Relaxed structures: Mg3RhPt2In3

Films of Mg3RhPt2In3 with (10-10) faces were cut to different thicknesses. Each has the bulk's composition, and bare surfaces. Indices refer to the conventional cell of the ordered crystal (P-62m). The in-plane lattice was held at the bulk's, and all atoms relaxed.

The (10-10) surface of Mg3RhPt2In3 (P-62m), 6.7 Å film, relaxed in PBEsol:
9
Lattice="7.6815 0 0 0 3.1544 0 0 0 18.1124" pbc="T T F"
Mg 5.549 0 6.493
In 2.709 1.577 6.977
Pt 7.668 1.577 7.035
Mg 0.866 0 9.056
Rh 3.676 0 9.056
In 5.854 1.577 9.056
In 2.709 1.577 11.135
Pt 7.668 1.577 11.077
Mg 5.549 0 11.62

The (10-10) surface of Mg3RhPt2In3 (P-62m), 13.3 Å film, relaxed in PBEsol:
18
Lattice="7.6815 0 0 0 3.1544 0 0 0 24.7643" pbc="T T F"
Mg 5.558 0 6.604
In 2.603 1.577 6.839
Pt 7.633 1.577 7.105
Rh 3.74 0 8.751
Mg 0.838 0 9.154
In 5.907 1.577 9.215
In 2.866 1.577 10.791
Pt 0.015 1.577 11.34
Mg 5.407 0 11.774
Mg 1.566 0 12.99
Pt 3.856 1.577 13.424
In 6.706 1.577 13.973
In 2.066 1.577 15.549
Mg 4.679 0 15.611
Rh 7.58 0 16.014
Pt 3.792 1.577 17.66
In 6.444 1.577 17.925
Mg 1.718 0 18.16

The (10-10) surface of Mg3RhPt2In3 (P-62m), 20.0 Å film, relaxed in PBEsol:
27
Lattice="7.6815 0 0 0 3.1544 0 0 0 31.4162" pbc="T T F"
Mg 5.559 0 6.603
In 2.651 1.577 6.937
Pt 7.656 1.577 7.09
Rh 3.742 0 8.897
Mg 0.848 0 9.138
In 5.917 1.577 9.175
In 2.772 1.577 10.887
Pt 7.674 1.577 11.308
Mg 5.317 0 11.682
Mg 1.508 0 13.132
Pt 3.851 1.577 13.466
In 6.611 1.577 13.856
Rh 0.053 0 15.708
Mg 4.737 0 15.708
In 2.222 1.577 15.708
In 6.611 1.577 17.561
Pt 3.851 1.577 17.95
Mg 1.508 0 18.284
Mg 5.317 0 19.734
Pt 7.674 1.577 20.108
In 2.772 1.577 20.529
In 5.917 1.577 22.242
Mg 0.848 0 22.278
Rh 3.742 0 22.519
Pt 7.656 1.577 24.327
In 2.651 1.577 24.48
Mg 5.559 0 24.813
